Relaxed structures: MoSSe

In strained MoSSe, one S atom in 8 was replaced by P or I. All runs used one cell of 24 atoms, in which the atoms and the lattice normal to the strained plane relaxed.

MoSSe (P63mc), under +1.5% of biaxial strain in the (0001) plane, relaxed in PBE+D3(BJ) (VASP):
{"group": "P6_3mc", "cell": {"a": 3.26, "c": 12.302}, "sites": [["Mo", "2b", "1/3", "2/3", 0.255], ["S", "2b", "1/3", "2/3", 0.878], ["Se", "2b", "1/3", "2/3", 0.6171]]}

P substituting for S in MoSSe (P63mc), under +1.5% of biaxial strain in the (0001) plane, 1 in 8, relaxed in PBE+D3(BJ) (VASP):
{"group": "P3m1", "cell": {"a": 6.52, "c": 12.102}, "sites": [["Mo", "1a", 0, 0, 0.2535], ["Mo", "1c", "2/3", "1/3", 0.7584], ["Mo", "3d", 0.0002, 0.5001, 0.2525], ["Mo", "3d", 0.1669, 0.3338, 0.758], ["P", "1a", 0, 0, 0.8822], ["S", "1c", "2/3", "1/3", 0.377], ["S", "3d", 0.0007, 0.5004, 0.8813], ["S", "3d", 0.167, 0.334, 0.3776], ["Se", "1a", 0, 0, 0.6183], ["Se", "1c", "2/3", "1/3", 0.1128], ["Se", "3d", 0.1656, 0.3311, 0.1125], ["Se", "3d", 0.5012, 0.0024, 0.6174]]}

I substituting for S in MoSSe (P63mc), under +1.5% of biaxial strain in the (0001) plane, 1 in 8, relaxed in PBE+D3(BJ) (VASP):
{"group": "P3m1", "cell": {"a": 6.52, "c": 12.59}, "sites": [["I", "1a", 0, 0, 0.9029], ["Mo", "1a", 0, 0, 0.2584], ["Mo", "1c", "2/3", "1/3", 0.7475], ["Mo", "3d", 0.172, 0.3439, 0.747], ["Mo", "3d", 0.5003, 0.0005, 0.2597], ["S", "1c", "2/3", "1/3", 0.38], ["S", "3d", 0.1662, 0.3324, 0.3796], ["S", "3d", 0.5002, 0.0004, 0.8682], ["Se", "1a", 0, 0, 0.6173], ["Se", "1c", "2/3", "1/3", 0.1237], ["Se", "3d", 0.168, 0.336, 0.1246], ["Se", "3d", 0.5, 0.0001, 0.6109]]}
